Tetragonal BaAgCuPb2 from first principles

This crystal was built from BaAgCuSb2 (P4/nmm) by replacing Sb by Pb.

We optimised the atoms and lattice with plane-wave r2SCAN in our DFT code, keeping the symmetry. For comparison we relaxed it with the hybrid HSE06 (our DFT code), PBEsol (our DFT code) and r2SCAN+rVV10+SOC (our DFT code).

Computing times, on virtual CPUs of a shared AMD EPYC server
Method | k-points | One run
r2SCAN (our DFT code) | 7×7×3 | 70 s on 1 CPU
r2SCAN (VASP) | 7×7×3 | not given
PBEsol (our DFT code) | 7×7×3 | 37 s on 1 CPU
r2SCAN+rVV10+SOC (our DFT code) | 7×7×3 | 40 s on 4 CPUs
HSE12 (our DFT code) | 7×7×3 | 51 s on 8 CPUs
HSE06 (our DFT code) | 7×7×3 | 46 s on 8 CPUs
One run is the wall time to compute the 10-atom cell from scratch, at fixed geometry with those k-points, plus any analysis of its bands, orbitals and charges, which differs between methods.

HSE06 tends to make a metal's bands too wide and its moments too large, so a GGA is often nearer to measurement. The density of states is a broadened average over interpolated bands, and can be 20% or more from the value at the Fermi level itself.

The crystal is tetragonal, P4/nmm (No. 129, origin choice 1), with a = 4.901 Å, c = 11.132 Å. Its sites are Cu 2c (0, 1/2, 0.3803); Ag 2a (0, 0, 0); Pb 2b (0, 0, 1/2), 2c (0, 1/2, 0.1392); Ba 2c (1/2, 0, 0.2456).

Property | r2SCAN | HSE06 | PBEsol | r2SCAN+rVV10+SOC
Formation energy (eV/atom) | −0.299 | −0.287 | −0.240 | −0.307
Volume per atom (Å³) | 26.74 | 27.11 | 25.78 | 25.99
Density of states at E_F (states/eV per atom) | 0.48 | 0.44 | 0.50 | 0.46
Highest phonon at Γ (cm⁻¹) | n/a | 143 | 159 | n/a

It has no band gap in r2SCAN. It has none in HSE12 or HSE06 either.

At 0 K, HSE06 finds no imaginary vibration at the zone centre.